Computed properties of Ru6GeSi2 (P-62m)

This crystal was derived from Pt6GeSi2 (P-62m; itself made from Pt2Si by substitution) by replacing Pt by Ru.

PBE: plane-wave DFT (VASP), gave the structure
MACE-MPA-0: machine-learned potential, relaxed for itself

Computing times, on virtual CPUs of a shared server
Method | k-points | One run
PBE (VASP) | 5×5×9 | 1.8 min on 1 CPU
MACE-MPA-0 | n/a | under 1 s on 1 CPU
One run is the wall time to compute the 9-atom cell from scratch, at fixed geometry with those k-points, plus any analysis of its bands, orbitals and charges, which differs between methods.

The density of states is a broadened average over interpolated bands, and can be 20% or more from the value at the Fermi level itself.

The crystal is hexagonal (P-62m). Its primitive cell in fractional coordinates:
a, b, c = 6.126, 6.126, 3.868 Å; α, β, γ = 90°, 90°, 120°
Si 0.6667 0.3333 0
Si 0.3333 0.6667 0
Ge 0 0 0.5
Ru 0.5887 0 0.5
Ru 0.4113 0.4113 0.5
Ru 0 0.5887 0.5
Ru 0 0.2601 0
Ru 0.7399 0.7399 0
Ru 0.2601 0 0

Method | Formation energy (eV/atom) | Volume per atom (Å³) | Bulk modulus (GPa) | Density of states at E_F (states/eV per atom)
PBE | −0.170 | 13.97 | n/a | 0.89
MACE-MPA-0 | −0.156 | 13.92 | 253 | n/a

It has no band gap in PBE, and the states at the Fermi level are mainly Ru d.

At 0 K, MACE-MPA-0 finds no imaginary vibration in a supercell of 72 atoms.